Orthorhombic Ta2WMoS8 from first principles

The starting structure is that of MoS2 (P6_3/mmc), with 1/2 of the Mo replaced by Ta and 1/4 of the Mo replaced by W in one ordered arrangement.

Structure relaxed by PBE+D3(BJ) in the program VASP.

Computing times, on virtual CPUs of a shared server
Method | k-points | One run
PBE+D3(BJ) (VASP) | 11×3×6 | 3.1 min on 2 CPUs
One run is the wall time to compute the 12-atom cell from scratch, at fixed geometry with those k-points, plus any analysis of its bands, orbitals and charges, which differs between methods.

The density of states is a broadened average over interpolated bands, and can be 20% or more from the value at the Fermi level itself. The formation energy's elemental references include the S8 molecule. The k-mesh alone can make changes of about 3% in the density of states, so its trend here is hardly resolved.

Property | PBE+D3(BJ)
Formation energy (eV/atom) | −1.063
Volume per atom (Å³) | 18.07
Density of states within 0.4 eV of E_F (states/eV per atom) | 0.41

It has no band gap in PBE+D3(BJ), and the states at the Fermi level are mainly Ta d, S p and Mo d.

The crystal is orthorhombic (Pmm2). Its primitive cell in extended XYZ format, in Å:
12
Lattice="3.2326 0 0 0 0 -11.9642 0 5.6078 0" pbc="T T T"
S 1.616 4.654 -4.437
S 0 3.757 -1.548
S 1.616 4.654 -7.527
S 0 3.757 -10.416
S 0 1.9 -4.416
S 1.616 0.904 -1.574
S 0 1.9 -7.548
S 1.616 0.904 -10.39
Mo 0 3.74 -5.982
Ta 0 1.842 0
Ta 1.616 0.955 -5.982
W 1.616 4.68 0